CuZnO2 (I41/amd)

This crystal was derived from CdZnO2 (I41/amd; itself made from ZnO by substitution) by replacing Cd by Cu.

We optimised the atoms and lattice with plane-wave r2SCAN in VASP, keeping the symmetry. For comparison we relaxed it with PBEsol (VASP) and the machine-learned potential SevenNet-l3i5.

Computing times, on virtual CPUs of a shared Intel Xeon server
Method | k-points | One run
r2SCAN (VASP) | 12×12×12 | 5.2 min on 16 CPUs
PBEsol (VASP) | 12×12×12 | 3.6 min on 4 CPUs
r2SCAN+D4 (VASP) | 12×12×12 | 9 min on 12 CPUs
SevenNet-l3i5 | n/a | under 1 s on 1 CPU
One run is the wall time to compute the 8-atom cell from scratch, at fixed geometry with those k-points, plus any analysis of its bands, orbitals and charges, which differs between methods.

A machine-learned potential finds that this structure, once disturbed, distorts and gains at least 28 meV per atom. r2SCAN tends to overstate a metal's moments. r2SCAN often misses the gap of magnetic compounds like this one. The density of states is a broadened average over interpolated bands, and can be 20% or more from the value at the Fermi level itself. The spins were started parallel, and another order may lie lower.

The crystal is tetragonal (I41/amd). Its primitive cell in POSCAR format:
CuZnO2
1.0
-2.1526 2.1526 4.1314
2.1526 -2.1526 4.1314
2.1526 2.1526 -4.1314
O Zn Cu
4 2 2
Direct
0.4964 0.9964 0.5
0.2536 0.2536 0
0.0036 0.5036 0.5
0.7464 0.7464 0
0.75 0.25 0.5
0 0 0
0.5 0.5 0
0.25 0.75 0.5

At 0 K, SevenNet-l3i5 finds it unstable, with imaginary vibration in a supercell of 64 atoms (down to 211i cm⁻¹).

Formation energy (eV/atom): r2SCAN gives −1.080, SevenNet-l3i5 gives −0.839
Spin moment per atom (μB): r2SCAN gives 0.25, PBEsol gives 0.14
Volume per atom (Å³): r2SCAN gives 9.57, SevenNet-l3i5 gives 9.83
Bulk modulus (GPa): SevenNet-l3i5 gives 172
Density of states at E_F (states/eV per atom): r2SCAN gives 0.21, PBEsol gives 0.53

It has no band gap in r2SCAN, and the states at the Fermi level are mainly Cu d and O p.